Crystal record: Cs2ThI2Br4 (I4/mmm)

This crystal was built from Cs2ThI6 (Fm-3m) by replacing 66.7% of the I by Br in an ordered pattern.

Method
We optimised the atoms and lattice with plane-wave HSE06 in VASP, keeping the symmetry. We then ran r2SCAN+SOC (VASP) on the result. For comparison we relaxed it with r2SCAN (VASP) and the machine-learned potential PET-OMat-S.

Computing times, on virtual CPUs of a shared Intel Xeon server
Method | k-points | One run
HSE06 (VASP) | 2×2×2 | 4.2 min on 4 CPUs
r2SCAN (VASP) | 4×4×4 | 5 min on 2 CPUs
r2SCAN+SOC (VASP) | 4×4×4 | 11 min on 8 CPUs
DSH (VASP) | 2×2×2 | 2.7 min on 4 CPUs
PET-OMat-S | n/a | under 1 s on 1 CPU
One run is the wall time to compute the 9-atom cell from scratch, at fixed geometry with those k-points, plus any analysis of its bands, orbitals and charges, which differs between methods. One run of DSH (VASP) leaves out the run for its permittivity. Semilocal runs correct the energies, forces and stresses of HSE06 (VASP) for a coarse k-mesh, and a single run's time leaves them out.

A machine-learned potential finds that this structure, once disturbed, distorts and gains at least 7 meV per atom. The formation energy's elemental references include the Br2 molecule and the I2 molecule. The HSE06 k-mesh is coarse, which can put its gap about 0.05 eV off.

Properties
Property | HSE06 | r2SCAN | r2SCAN+SOC | PET-OMat-S
Band gap (eV) | 4.72 | 3.97 | 3.66 | n/a
Formation energy (eV/atom) | −1.942 | −2.089 | n/a | −1.865
Volume per atom (Å³) | 45.74 | 43.84 | n/a | 46.65
Harmonic-mean electron mass (m_e) | 1.155 | n/a | n/a | n/a

In HSE06 the gap is direct; the valence edge is mainly I p and Br p; the conduction edge is mainly Th d. The hybrid DSH in the program VASP disagrees on the band gap, giving 6.08 eV.

Stability
At 0 K, PET-OMat-S finds a vibration that is very soft or unstable.

Structure
The crystal is tetragonal (I4/mmm). Its primitive cell in POSCAR format:
Cs2ThI2Br4
1.0
0 5.8616 5.9909
5.8616 0 5.9909
5.8616 5.8616 0
Br I Cs Th
4 2 2 1
Direct
0.7593 0.2407 0.2407
0.2407 0.7593 0.7593
0.2407 0.7593 0.2407
0.7593 0.2407 0.7593
0.2575 0.2575 0.7425
0.7425 0.7425 0.2575
0.25 0.25 0.25
0.75 0.75 0.75
0 0 0

Th has 4 Br at 2.82 and 2 I at 3.09 Å.